Relaxed structures: SnPt2S2Se4

One point defect at a time was put into SnPt2S2Se4: Pt-on-S antisite; Pt-on-Se antisite (next to 3 Pt); Sn-on-Pt antisite. The perfect cell has 27 atoms. Its lattice was held, and the atoms relaxed.

SnPt2S2Se4 (C2/m), relaxed in r2SCAN+rVV10:
{"group": "C2/m", "cell": {"a": 13.009, "b": 3.707, "c": 8.45, "beta": 101.63}, "sites": [["Pt", "4i", 0.1693, 0, 0.3308], ["S", "4i", 0.0136, 0, 0.791], ["Se", "4i", 0.1445, 0.5, 0.5206], ["Se", "4i", 0.2027, 0.5, 0.1461], ["Sn", "2b", 0, 0.5, 0]]}

A neutral Pt-on-S antisite in SnPt2S2Se4 (C2/m), 27-atom cell, relaxed in r2SCAN+rVV10:
27
Lattice="1.815 0 -8.2524 6.5037 -5.5612 0.0879 -6.5037 -5.5612 -0.0879" pbc="T T T"
Sn 1.727 -9.341 -8.137
Sn 1.727 -1.781 -8.137
Se -2.351 -7.399 -7.123
Se -2.351 -3.723 -7.123
Se 4.327 -5.561 -6.978
S 1.299 -7.353 -6.522
S 1.299 -3.77 -6.522
Pt 7.384 -5.561 -6.314
Pt -3.116 -5.561 -5.582
Pt 3.458 -7.408 -5.505
Pt 3.458 -3.714 -5.505
Se -0.877 -9.3 -4.365
Se -0.877 -1.822 -4.365
Se -0.907 -5.561 -4.338
Se 2.753 -9.266 -3.959
Se 2.753 -1.856 -3.959
Se 2.792 -5.561 -3.944
Pt -1.57 -7.413 -2.784
Pt -1.57 -3.709 -2.784
Pt 4.936 -5.561 -2.68
S 0.552 -7.47 -1.699
S -5.953 -5.561 -1.75
S 0.552 -3.652 -1.699
Se -2.337 -5.561 -1.283
Se 4.117 -7.419 -1.206
Se 4.117 -3.704 -1.206
Sn 0.069 -5.561 -0.063

A neutral Pt-on-S antisite in SnPt2S2Se4 (C2/m), 27-atom cell, relaxed in rVV10:
27
Lattice="1.549 0 -8.3171 6.337 -5.7219 0.2615 -6.337 -5.7219 -0.2615" pbc="T T T"
Sn 1.467 -9.606 -8.212
Sn 1.467 -1.837 -8.212
Se -2.414 -7.612 -7.303
Se -2.414 -3.832 -7.303
Se 4.13 -5.722 -6.946
S 1.038 -7.562 -6.549
S 1.038 -3.882 -6.549
Pt 6.936 -5.722 -6.184
Pt -3.176 -5.722 -5.741
Pt 3.214 -7.626 -5.481
Pt 3.214 -3.818 -5.481
Se -0.912 -9.581 -4.485
Se -0.912 -1.863 -4.485
Se -0.916 -5.722 -4.432
Se 2.516 -9.547 -3.906
Se 2.54 -5.722 -3.89
Se 2.516 -1.897 -3.906
Pt -1.602 -7.624 -2.859
Pt -1.602 -3.82 -2.859
Pt 4.726 -5.722 -2.583
S -5.793 -5.722 -1.984
S 0.553 -7.683 -1.758
S 0.553 -3.761 -1.758
Se -2.372 -5.722 -1.323
Se 3.911 -7.637 -1.089
Se 3.911 -3.807 -1.089
Sn 0.07 -5.722 -0.07

A neutral Pt-on-Se antisite (next to 3 Pt) in SnPt2S2Se4 (C2/m), 27-atom cell, relaxed in r2SCAN+rVV10:
27
Lattice="1.815 0 -8.2524 6.5037 -5.5612 0.0879 -6.5037 -5.5612 -0.0879" pbc="T T T"
Sn 1.793 -9.266 -8.235
Sn 1.795 -5.561 -8.248
Sn 1.793 -1.856 -8.235
Se -2.319 -7.424 -7.085
Se -2.319 -3.699 -7.085
Se 4.16 -5.561 -7.003
S 1.211 -7.387 -6.486
S 1.211 -3.735 -6.486
S 7.773 -5.561 -6.409
Pt -3.046 -5.561 -5.578
Pt 3.391 -7.414 -5.479
Pt 3.391 -3.708 -5.479
Pt -0.713 -5.561 -4.42
Se -0.947 -9.267 -4.33
Se -0.947 -1.855 -4.33
Se 2.794 -9.3 -3.935
Se 2.687 -5.561 -3.935
Se 2.794 -1.822 -3.935
Pt -1.575 -7.399 -2.783
Pt -1.575 -3.723 -2.783
Pt 4.869 -5.561 -2.659
S -5.989 -5.561 -1.804
S 0.559 -7.407 -1.717
S 0.559 -3.715 -1.717
Se -2.357 -5.561 -1.299
Se 4.116 -7.437 -1.166
Se 4.116 -3.686 -1.166

A neutral Pt-on-Se antisite (next to 3 Pt) in SnPt2S2Se4 (C2/m), 27-atom cell, relaxed in rVV10:
27
Lattice="1.549 0 -8.3171 6.337 -5.7219 0.2615 -6.337 -5.7219 -0.2615" pbc="T T T"
Sn 1.502 -9.536 -8.291
Sn 1.525 -5.722 -8.311
Sn 1.502 -1.908 -8.291
Se -2.396 -7.644 -7.276
Se -2.396 -3.8 -7.276
Se 3.937 -5.722 -7.014
S 0.926 -7.554 -6.458
S 0.926 -3.889 -6.458
S 7.341 -5.722 -6.227
Pt -3.094 -5.722 -5.749
Pt 3.157 -7.625 -5.461
Pt 3.157 -3.819 -5.461
Pt -0.638 -5.722 -4.591
Se -0.974 -9.546 -4.439
Se -0.974 -1.898 -4.439
Se 2.579 -9.577 -3.895
Se 2.418 -5.722 -3.901
Se 2.579 -1.867 -3.895
Pt -1.584 -7.608 -2.883
Pt -1.584 -3.836 -2.883
Pt 4.659 -5.722 -2.557
S -5.843 -5.722 -2.007
S 0.554 -7.63 -1.75
S 0.554 -3.814 -1.75
Se -2.383 -5.722 -1.386
Se 3.893 -7.657 -1.054
Se 3.893 -3.787 -1.054

A neutral Sn-on-Pt antisite in SnPt2S2Se4 (C2/m), 27-atom cell, relaxed in r2SCAN+rVV10:
27
Lattice="1.815 0 -8.2524 6.5037 -5.5612 0.0879 -6.5037 -5.5612 -0.0879" pbc="T T T"
Se -2.327 -7.394 -7.075
Se -2.327 -3.728 -7.075
Se 4.202 -5.561 -7.009
S 1.27 -7.4 -6.55
S 1.27 -3.722 -6.55
S 7.736 -5.561 -6.47
Pt -3.132 -5.561 -5.568
Pt 3.411 -7.418 -5.497
Pt 3.411 -3.704 -5.497
Se -0.894 -9.145 -4.413
Se -0.894 -1.978 -4.413
Se -0.968 -5.561 -4.329
Se 2.604 -5.561 -4.016
Se 2.728 -9.261 -3.919
Se 2.728 -1.861 -3.919
Pt -1.609 -7.402 -2.757
Pt -1.609 -3.721 -2.757
Sn 4.933 -5.561 -2.67
S 0.563 -7.425 -1.738
S -5.761 -5.561 -1.744
S 0.563 -3.698 -1.738
Se -2.351 -5.561 -1.223
Se 4.093 -7.524 -1.046
Se 4.093 -3.598 -1.046
Sn 0.009 -9.258 0.001
Sn 0.029 -5.561 -0.012
Sn 0.009 -1.865 0.001

A neutral Sn-on-Pt antisite in SnPt2S2Se4 (C2/m), 27-atom cell, relaxed in rVV10:
27
Lattice="1.549 0 -8.3171 6.337 -5.7219 0.2615 -6.337 -5.7219 -0.2615" pbc="T T T"
Sn 1.557 -9.524 -8.312
Sn 1.557 -1.92 -8.312
Se -2.387 -7.603 -7.251
Se -2.387 -3.841 -7.251
Se 3.984 -5.722 -7.022
S 1.014 -7.601 -6.576
S 1.014 -3.843 -6.576
S 7.305 -5.722 -6.312
Pt -3.205 -5.722 -5.723
Pt 3.177 -7.631 -5.483
Pt 3.177 -3.813 -5.483
Se -0.928 -9.408 -4.524
Se -0.928 -2.036 -4.524
Se -0.999 -5.722 -4.443
Se 2.352 -5.722 -3.983
Se 2.486 -9.531 -3.869
Se 2.486 -1.913 -3.869
Pt -1.642 -7.616 -2.836
Pt -1.642 -3.828 -2.836
Sn 4.734 -5.722 -2.584
S -5.593 -5.722 -1.955
S 0.561 -7.644 -1.787
S 0.561 -3.8 -1.787
Se -2.379 -5.722 -1.271
Se 3.884 -7.744 -0.926
Se 3.884 -3.7 -0.926
Sn 0.043 -5.722 -0.02
